Mn2V2O7 (C2/c)

Mn2V2O7 was modelled from Cu2V2O7 (C2/c) by replacing Cu by Ni, then replacing Ni by Mn.

r2SCAN: meta-GGA DFT, gave the structure
HSE06: hybrid DFT, at the r2SCAN geometry
PBEsol: plane-wave DFT, relaxed for itself

Computing times, on virtual CPUs of a shared AMD EPYC server
Method | k-points | One run
r2SCAN | 7×7×4 | 2.6 min on 4 CPUs
PBEsol | 7×7×4 | 2.8 min on 2 CPUs
r2SCAN (second run) | 7×7×4 | 80 s on 4 CPUs
HSE12s | 7×7×4 | 2.3 min on 16 CPUs
HSE06 | 7×7×4 | 3.8 min on 16 CPUs
PBEsol+DMFT (w2dynamics) | 6×6×4 | not given
One run is the wall time to compute the 22-atom cell from scratch, at fixed geometry with those k-points, plus any analysis of its bands, orbitals and charges, which differs between methods. DMFT's k-points and times are for primitive cells, which can have fewer atoms, and one run covers its bands and all the iterations of its loop.

The formation energy's elemental references include antiferromagnetic fcc Mn. Bulk Mn2V2O7 was computed with parallel spins. At its relaxed geometry under PBEsol, one antiparallel start ends within 15 meV per magnetic atom, so the true order is left open.

Property | Method and value
Band gap (eV) | r2SCAN gives 0.79, HSE06 gives 1.98, PBEsol gives 0.30
Formation energy (eV/atom) | r2SCAN gives −2.419, PBEsol gives −2.079
Spin moment per atom (μB) | r2SCAN gives 0.91, HSE06 gives 0.91, PBEsol gives 0.91
Volume per atom (Å³) | r2SCAN gives 13.57, PBEsol gives 13.41

In r2SCAN the valence edge is mainly Mn d and O p; the conduction edge is mainly V d and O p. The machine-learned potential PET-OMat-S disagrees on the volume per atom, giving 14.94 Å³. Dynamical mean-field theory (PBEsol+DMFT in w2dynamics; U = 6.8 eV and J = 0.76 eV on Mn d; U = 5.8 eV and J = 0.64 eV on V d; a static U of 8 eV on O p) describes the paramagnet at 600 K. Such results depend on U and J, and a gap is typically 0.6 eV off. The paramagnet is an insulator, whose states are 66% V and Mn d just below the gap and 82% just above. It has a gap of about 2.1 eV and unscreened d moments of up to 4.8 μB.

A sample of this composition has been made, with a cell that fits C2/m (quoted by Ninova et al., 2020).

At 0 K, the machine-learned potential PET-OMat-S finds no imaginary vibration at the zone centre.

data_Mn2V2O7
_symmetry_space_group_name_H-M 'C2/c'
_symmetry_Int_Tables_number 15
_cell_length_a 7.42
_cell_length_b 8.457
_cell_length_c 10.143
_cell_angle_alpha 90
_cell_angle_beta 110.3
_cell_angle_gamma 90
loop_
_atom_site_label
_atom_site_fract_x
_atom_site_fract_y
_atom_site_fract_z
O1 0 0.0564 0.75
O2 0.2582 0.3434 0.3959
O3 0.1604 0.1619 0.1141
O4 0.1034 0.5134 0.1385
V1 0.2041 0.0062 0.7062
Mn1 0.0423 0.3192 0.4828